Crystal record: Rb2HgGeSe4 (I-42m)

The starting structure is a calculated one, made by putting other elements into a structure from the Materials Project or the Crystallography Open Database and relaxing it with the learned potential PET-OMat.

r2SCAN: meta-GGA DFT (our DFT code), gave the structure
HSE06: hybrid DFT (our DFT code), at the r2SCAN geometry
PBEsol: plane-wave DFT (our DFT code), relaxed for itself
PET-OMat-S: machine-learned potential, relaxed for itself

Computing times, on virtual CPUs of a shared AMD EPYC server
Method | k-points | One run
r2SCAN (our DFT code) | 5×5×5 | 75 s on 1 CPU
r2SCAN (VASP) | 5×5×5 | not given
PBEsol (our DFT code) | 5×5×5 | 43 s on 1 CPU
r2SCAN+D3(BJ)+SOC (our DFT code) | 5×5×5 | 87 s on 2 CPUs
HSE06 (our DFT code) | 3×3×3 | 1.8 min on 1 CPU
HSE06 (VASP) | 3×3×3 | not given
PET-OMat-S | n/a | under 1 s on 1 CPU
One run is the wall time to compute the 8-atom cell from scratch, at fixed geometry with those k-points, plus any analysis of its bands, orbitals and charges, which differs between methods. Semilocal runs correct the energies, forces and stresses of HSE06 (our DFT code) and HSE06 (VASP) for a coarse k-mesh, and a single run's time leaves them out.

Spin-orbit coupling is left out of the properties listed below, though the crystal holds Hg. The HSE06 k-mesh is coarse, which can put its gap about 0.1 eV off.

The crystal is tetragonal (I-42m). Its primitive cell in extended XYZ format, in Å:
8
Lattice="-4.1536 4.1536 3.4962 4.1536 -4.1536 3.4962 4.1536 4.1536 -3.4962" pbc="T T T"
Ge 0 0 3.496
Se -1.312 1.312 1.995
Se 1.312 1.312 4.997
Se 1.312 -1.312 1.995
Se 2.841 2.841 1.501
Rb 4.154 0 0
Rb 0 4.154 0
Hg 0 0 0

Hg has 4 Se at 2.73 Å; Ge has 4 Se at 2.39 Å.

Property | r2SCAN | HSE06 | PBEsol | PET-OMat-S
Band gap (eV) | 1.90 | 2.50 | 1.43 | n/a
Formation energy (eV/atom) | −0.836 | n/a | −0.692 | −0.692
Volume per atom (Å³) | 30.16 | n/a | 28.94 | 31.69
Bulk modulus (GPa) | n/a | n/a | 22 | 17
Harmonic-mean electron mass (m_e) | 0.479 | 0.453 | 0.433 | n/a
Harmonic-mean hole mass (m_e) | 0.77 | 0.74 | 0.63 | n/a
Shear modulus (GPa) | n/a | n/a | 10 | 8
Debye temperature from elasticity (K) | n/a | n/a | 146 | 131

In r2SCAN the gap is indirect; the valence edge is mainly Se p; the conduction edge is mainly Se p and Ge s.

At 0 K, PBEsol finds no imaginary vibration at the zone centre.